Monoclinic KAgGeS3 from first principles

KAgGeS3 was derived from Ag2GeS3 (Cmc21) by replacing 50% of the Ag by Na in an ordered pattern, then replacing Na by K.

How was it computed?
The geometry is from r2SCAN (VASP, 520 eV cutoff) under symmetry constraints. Single-point runs followed with the hybrid HSE06@PBE (GPAW). Values from PBE (GPAW) follow a separate relaxation.

Computing times, on virtual CPUs of a shared server
Method | k-points | One run
r2SCAN (VASP) | 4×4×4 | not given
r2SCAN (GPAW) | 4×4×4 | 2.3 min on 8 CPUs
PBE (GPAW) | 4×4×4 | 3.9 min on 2 CPUs
r2SCAN+D3(BJ) (GPAW) | 4×4×4 | 6 min on 2 CPUs
HSE06@PBE (GPAW) | 2×3×2 | 59 s on 4 CPUs
One run is the wall time to compute the 12-atom cell from scratch, at fixed geometry with those k-points, plus any analysis of its bands, orbitals and charges, which differs between methods.

An atom moved by 0.8 Å as the cell relaxed, so its bonds may not be those that it was built with. The cell's proportions changed by 22% as it relaxed. The HSE06@PBE k-mesh misses a band edge, which was reached by a step of 0.08 eV along the r2SCAN bands. The formation energy's elemental references include the S8 molecule.

What does the calculation predict?
Property | Method and value
Band gap (eV) | r2SCAN gives 2.36, HSE06@PBE gives 3.01, PBE gives 1.65
Formation energy (eV/atom) | r2SCAN gives −0.693, PBE gives −0.584
Volume per atom (Å³) | r2SCAN gives 25.34, PBE gives 26.65
Harmonic-mean electron mass (m_e) | r2SCAN gives 0.452, PBE gives 0.417

In r2SCAN the gap is nearly direct; the valence edge is mainly S p and Ag d; the conduction edge is mainly S p, S s and Ge s.

What is known of its stability?
At 0 K, the machine-learned potential PET-MAD-S 1.6 finds no imaginary vibration in a supercell of 24 atoms.

Where are the atoms?
Monoclinic, P21 (No. 4), with a = 7.060 Å, b = 6.027 Å, c = 7.536 Å, β = 108.5°
S 2a (0.016, 0.652, 0.640), 2a (0.241, 0.621, 0.270), 2a (0.315, 0.125, 0.843)
Ge 2a (0.024, 0.032, 0.656)
K 2a (0.464, 0.097, 0.293)
Ag 2a (0.179, 0.455, 0.963)